Relaxed structures: LaZnHfAs3

One point defect at a time was put into LaZnHfAs3: As vacancy (next to 2 Hf, 3 La and 1 Zn); Zn-on-As antisite (next to 1 Hf, 2 La and 3 Zn); Zn interstitial. The perfect cell has 24 atoms. Its lattice was held, and the atoms relaxed.

LaZnHfAs3 (P21/m), relaxed in r2SCAN+rVV10:
{"group": "P2_1/m", "cell": {"a": 8.011, "b": 3.96, "c": 8.9, "beta": 105.4}, "sites": [["As", "2e", 0.0989, 0.75, 0.8702], ["As", "2e", 0.2482, 0.25, 0.5258], ["As", "2e", 0.4491, 0.25, 0.1636], ["Hf", "2e", 0.3274, 0.25, 0.8517], ["La", "2e", 0.2027, 0.75, 0.2417], ["Zn", "2e", 0.0912, 0.75, 0.5917]]}

A neutral As vacancy (next to 2 Hf, 3 La and 1 Zn) in LaZnHfAs3 (P21/m), 24-atom cell, relaxed in r2SCAN:
23
Lattice="0 -7.9413 0 8.0725 0 0.0083 -2.3637 -3.9707 8.6211" pbc="T T T"
As 6.964 -6.971 1.083
As 6.964 -2.956 1.083
Hf 5.04 -0.993 1.214
As 3.18 -6.976 1.333
Hf 5.086 -4.963 1.345
As 3.18 -2.951 1.333
La 1.037 -4.963 2.047
La 1.04 -8.934 2.2
Zn 6.382 -6.937 3.504
Zn 6.382 -2.989 3.504
As 4.957 -8.934 4.066
As 4.998 -4.963 4.105
As 0.663 -6.876 4.532
As 0.663 -3.051 4.532
Zn -0.674 -8.934 5.07
Zn -0.689 -4.963 5.651
La 4.672 -10.916 6.515
La 4.672 -6.952 6.515
As 2.558 -8.934 7.214
As 2.467 -4.963 7.154
Hf 0.738 -10.811 7.272
Hf 0.738 -7.057 7.272
As -1.214 -8.934 7.468

A neutral As vacancy (next to 2 Hf, 3 La and 1 Zn) in LaZnHfAs3 (P21/m), 24-atom cell, relaxed in PBEsol:
23
Lattice="0 -7.8705 0 7.8892 0 -0.016 -2.3359 -3.9352 8.5144" pbc="T T T"
As 6.853 -6.906 1.009
As 6.853 -2.932 1.009
Hf 4.942 -0.984 1.154
Hf 4.992 -4.919 1.282
As 3.115 -6.912 1.357
As 3.115 -2.926 1.357
La 1.026 -4.919 2.061
La 1.01 -8.854 2.179
Zn 6.215 -6.881 3.408
Zn 6.215 -2.957 3.408
As 4.784 -8.854 3.988
As 4.82 -4.919 4.012
As 0.669 -6.807 4.491
As 0.669 -3.031 4.491
Zn -0.665 -8.854 5.035
Zn -0.712 -4.919 5.578
La 4.549 -10.828 6.391
La 4.549 -6.88 6.391
As 2.375 -4.919 7.011
As 2.476 -8.854 7.075
Hf 0.669 -10.715 7.214
Hf 0.669 -6.994 7.214
As -1.261 -8.854 7.422

A neutral As vacancy (next to 2 Hf, 3 La and 1 Zn) in LaZnHfAs3 (P21/m), 24-atom cell, relaxed in r2SCAN+rVV10:
23
Lattice="0 -7.919 0 8.0112 0 -0.0042 -2.3591 -3.9595 8.5817" pbc="T T T"
As 6.927 -6.952 1.058
As 6.927 -2.947 1.058
Hf 5.011 -0.99 1.195
As 3.162 -6.955 1.334
Hf 5.055 -4.949 1.319
As 3.162 -2.944 1.334
La 1.038 -4.949 2.052
La 1.041 -8.909 2.193
Zn 6.324 -6.921 3.469
Zn 6.324 -2.978 3.469
As 4.895 -8.909 4.032
As 4.94 -4.949 4.068
As 0.66 -6.856 4.516
As 0.66 -3.043 4.516
Zn -0.678 -8.909 5.051
Zn -0.701 -4.949 5.622
La 4.623 -10.89 6.467
La 4.623 -6.928 6.467
As 2.429 -4.949 7.106
Hf 0.708 -10.783 7.245
As 2.521 -8.909 7.165
Hf 0.708 -7.035 7.245
As -1.233 -8.909 7.443

A neutral Zn-on-As antisite (next to 1 Hf, 2 La and 3 Zn) in LaZnHfAs3 (P21/m), 24-atom cell, relaxed in r2SCAN:
24
Lattice="0 -7.9413 0 8.0725 0 0.0083 -2.3637 -3.9707 8.6211" pbc="T T T"
Hf 5.08 -4.963 1.147
As 6.969 -6.933 1.186
As 6.969 -2.993 1.186
Hf 5.095 -0.993 1.268
As 3.278 -6.941 1.426
As 3.278 -2.986 1.426
La 1.1 -4.963 2.103
La 1.06 -0.993 2.064
Zn 6.343 -6.88 3.587
Zn 6.343 -3.047 3.587
Zn 4.502 -4.963 4.017
As 4.992 -8.934 4.105
As 0.785 -6.94 4.555
As 0.785 -2.987 4.555
Zn -0.736 -4.963 5.029
Zn -0.641 -8.934 5.084
La 4.695 -10.887 6.621
La 4.695 -6.981 6.621
As 2.491 -8.934 7.179
As 2.524 -4.963 7.193
Hf 0.659 -10.945 7.325
Hf 0.659 -6.923 7.325
As -1.189 -8.934 7.511
As -1.23 -4.963 7.453

A neutral Zn-on-As antisite (next to 1 Hf, 2 La and 3 Zn) in LaZnHfAs3 (P21/m), 24-atom cell, relaxed in PBEsol:
24
Lattice="0 -7.8705 0 7.8892 0 -0.016 -2.3359 -3.9352 8.5144" pbc="T T T"
As 6.875 -6.878 1.102
Hf 5.006 -4.919 1.105
As 6.875 -2.96 1.102
Hf 5.016 -0.984 1.204
As 3.224 -6.872 1.453
As 3.224 -2.966 1.453
La 1.077 -4.919 2.104
La 1.062 -0.984 2.085
Zn 6.176 -6.782 3.482
Zn 6.176 -3.056 3.482
Zn 4.131 -4.919 3.891
As 4.843 -8.854 4.004
As 0.817 -6.865 4.524
As 0.817 -2.973 4.524
Zn -0.621 -8.854 5.046
Zn -0.726 -4.919 4.995
La 4.557 -10.793 6.468
La 4.557 -6.916 6.468
As 2.412 -8.854 7.047
As 2.439 -4.919 7.049
Hf 0.604 -10.848 7.265
Hf 0.604 -6.86 7.265
As -1.271 -4.919 7.411
As -1.232 -8.854 7.455

A neutral Zn-on-As antisite (next to 1 Hf, 2 La and 3 Zn) in LaZnHfAs3 (P21/m), 24-atom cell, relaxed in r2SCAN+rVV10:
24
Lattice="0 -7.919 0 8.0112 0 -0.0042 -2.3591 -3.9595 8.5817" pbc="T T T"
Hf 5.062 -4.949 1.132
As 6.939 -6.916 1.159
As 6.939 -2.983 1.159
Hf 5.074 -0.99 1.248
As 3.266 -6.918 1.43
As 3.266 -2.981 1.43
La 1.101 -4.949 2.107
La 1.067 -0.99 2.075
Zn 6.28 -6.845 3.549
Zn 6.28 -3.054 3.549
Zn 4.384 -4.949 3.974
As 4.94 -8.909 4.064
As 0.789 -6.919 4.543
As 0.789 -2.98 4.543
Zn -0.736 -4.949 5.008
Zn -0.642 -8.909 5.063
La 4.636 -10.859 6.556
La 4.636 -6.959 6.556
As 2.457 -8.909 7.133
As 2.486 -4.949 7.148
Hf 0.633 -10.914 7.299
Hf 0.633 -6.904 7.299
As -1.248 -4.949 7.426
As -1.209 -8.909 7.482

A neutral Zn interstitial in LaZnHfAs3 (P21/m), 24-atom cell, relaxed in r2SCAN:
25
Lattice="0 -7.9413 0 8.0725 0 0.0083 -2.3637 -3.9707 8.6211" pbc="T T T"
As 6.934 -6.949 1.149
As 6.918 -2.978 1.166
Hf 5.062 -4.953 1.287
Hf 5.062 -1.003 1.287
As 3.191 -6.949 1.375
As 3.222 -2.978 1.445
La 1.005 -4.947 2.004
La 1.005 -1.009 2.004
Zn 6.404 -6.949 3.537
Zn 6.355 -2.978 3.544
Zn 3.253 -6.949 3.846
As 4.929 -8.905 4.147
As 4.929 -4.992 4.147
As 0.799 -6.949 4.55
As 0.701 -2.978 4.513
Zn -0.641 -8.912 5.114
Zn -0.641 -4.985 5.114
La 4.669 -10.919 6.637
La 4.732 -6.949 6.679
As 2.497 -8.934 7.23
As 2.497 -4.963 7.23
Hf 0.677 -10.919 7.309
Hf 0.673 -6.949 7.397
As -1.2 -8.943 7.5
As -1.2 -4.955 7.5

A neutral Zn interstitial in LaZnHfAs3 (P21/m), 24-atom cell, relaxed in PBEsol:
25
Lattice="0 -7.8705 0 7.8892 0 -0.016 -2.3359 -3.9352 8.5144" pbc="T T T"
As 6.825 -6.887 1.077
As 6.822 -2.951 1.074
Hf 4.973 -4.907 1.229
Hf 4.973 -0.996 1.229
As 3.125 -6.887 1.35
As 3.158 -2.951 1.455
La 0.998 -4.907 2.032
La 0.998 -0.996 2.032
Zn 6.21 -6.887 3.444
Zn 6.233 -2.951 3.433
Zn 3.155 -6.887 3.795
As 4.752 -8.864 4.059
As 4.752 -4.909 4.059
As 0.75 -6.887 4.518
As 0.735 -2.951 4.468
Zn -0.669 -8.851 5.079
Zn -0.669 -4.922 5.079
La 4.541 -10.822 6.499
La 4.613 -6.887 6.536
As 2.419 -8.846 7.081
As 2.419 -4.928 7.081
Hf 0.628 -10.822 7.231
Hf 0.612 -6.887 7.32
As -1.237 -8.869 7.457
As -1.237 -4.904 7.457

A neutral Zn interstitial in LaZnHfAs3 (P21/m), 24-atom cell, relaxed in r2SCAN+rVV10:
25
Lattice="0 -7.919 0 8.0112 0 -0.0042 -2.3591 -3.9595 8.5817" pbc="T T T"
As 6.892 -6.929 1.125
As 6.879 -2.97 1.139
Hf 5.03 -4.939 1.266
Hf 5.03 -1.001 1.266
As 3.169 -6.929 1.363
As 3.2 -2.97 1.443
La 1.003 -4.934 2.008
La 1.003 -1.006 2.008
Zn 6.343 -6.929 3.505
Zn 6.309 -2.97 3.509
Zn 3.22 -6.929 3.821
As 4.872 -8.889 4.112
As 4.872 -4.969 4.112
As 0.783 -6.929 4.535
As 0.709 -2.97 4.496
Zn -0.65 -8.892 5.096
Zn -0.65 -4.966 5.096
La 4.616 -10.889 6.582
La 4.685 -6.929 6.631
As 2.464 -8.906 7.179
As 2.464 -4.952 7.179
Hf 0.655 -10.889 7.276
Hf 0.647 -6.929 7.365
As -1.214 -8.921 7.475
As -1.214 -4.938 7.475
